Crystal record: SrCdSn (P63mc)

This crystal was modelled from SrHgSn (P63mc) by replacing Hg by Cd.

Method
Structure relaxed by r2SCAN in our DFT code. Relaxed separately: the hybrid HSE06 (our DFT code), PBEsol (our DFT code) and r2SCAN+rVV10+SOC (our DFT code).

Computing times, on virtual CPUs of a shared AMD EPYC server
Method | k-points | One run
r2SCAN (our DFT code) | 9×9×5 | 58 s on 1 CPU
PBEsol (our DFT code) | 9×9×5 | 33 s on 1 CPU
TASK (VASP) | 9×9×5 | not given
r2SCAN+rVV10+SOC (our DFT code) | 9×9×5 | 78 s on 2 CPUs
HSE06 (our DFT code) | 7×7×4 | 57 s on 4 CPUs
One run is the wall time to compute the 6-atom cell from scratch, at fixed geometry with those k-points, plus any analysis of its bands, orbitals and charges, which differs between methods.

HSE06 tends to make a metal's bands too wide and its moments too large, so a GGA is often nearer to measurement. The density of states is a broadened average over interpolated bands, and can be 20% or more from the value at the Fermi level itself.

Structure
The crystal is hexagonal (P63mc). Its primitive cell in extended XYZ format, in Å:
6
Lattice="0 2.4846 -4.3034 0 2.4846 4.3034 8.2125 0 0" pbc="T T T"
Sr 8.185 0 0
Sr 4.078 0 0
Sn 6.461 2.485 1.434
Sn 2.354 2.485 -1.434
Cd 1.662 2.485 1.434
Cd 5.769 2.485 -1.434

Stability
At 0 K, r2SCAN finds no imaginary vibration at the zone centre.

Properties
Formation energy (eV/atom): r2SCAN gives −0.632, HSE06 gives −0.586, PBEsol gives −0.585, r2SCAN+rVV10+SOC gives −0.649
Volume per atom (Å³): r2SCAN gives 29.27, HSE06 gives 29.30, PBEsol gives 28.00, r2SCAN+rVV10+SOC gives 28.62
Bulk modulus (GPa): HSE06 gives 40, PBEsol gives 43
Density of states at E_F (states/eV per atom): r2SCAN gives 0.06, HSE06 gives 0.05, PBEsol gives 0.11, r2SCAN+rVV10+SOC gives 0.07
Shear modulus (GPa): HSE06 gives 30, PBEsol gives 31
Debye temperature from elasticity (K): HSE06 gives 239, PBEsol gives 241
Highest phonon at Γ (cm⁻¹): r2SCAN gives 148, HSE06 gives 148, PBEsol gives 150

It has no band gap in r2SCAN. It has none in HSE06 either.